Crystal record: KRbSeBr6 (P42/mmc)

KRbSeBr6 was modelled from K2SeBr6 (Fm-3m) by replacing 50% of the K by Rb in an ordered pattern, then rearranging the K and Rb atoms into a pattern of space group P42/mmc.

PBE: plane-wave DFT (VASP), gave the structure
MACE-MPA-0: machine-learned potential, relaxed for itself
r2SCAN+D3(BJ): meta-GGA DFT (VASP), at the PBE geometry

Computing times, on virtual CPUs of a shared server
Method | k-points | One run
PBE (VASP) | 3×3×2 | 5.1 min on 1 CPU
r2SCAN+D3(BJ) (VASP) | 3×3×2 | 6.9 min on 2 CPUs
MACE-MPA-0 | n/a | under 1 s on 1 CPU
One run is the wall time to compute the 18-atom cell from scratch, at fixed geometry with those k-points, plus any analysis of its bands, orbitals and charges, which differs between methods.

The formation energy's elemental references include the Br2 molecule.

{"space_group": "P42/mmc (No. 131)", "abc_angstrom": [7.625, 7.625, 10.752], "angles": [90, 90, 90], "sites": [["K", "2f", 0.5, 0.5, 0.25], ["Rb", "2e", 0, 0, 0.25], ["Se", "2c", 0, 0.5, 0], ["Br", "8q", 0.243, 0.2602, 0], ["Br", "4i", 0, 0.5, 0.2421]]}

Se has 6 Br at 2.60 Å.

Method | Band gap (eV) | Formation energy (eV/atom) | Volume per atom (Å³) | Harmonic-mean electron mass (m_e)
PBE | 1.71 | −1.004 | 34.73 | 0.412
MACE-MPA-0 | n/a | −1.075 | 35.19 | n/a
r2SCAN+D3(BJ) | 1.96 | n/a | n/a | n/a

In PBE the gap is indirect; the valence edge is mainly Br p; the conduction edge is mainly Se p and Br p.

At 0 K, MACE-MPA-0 finds a vibration that is very soft or unstable.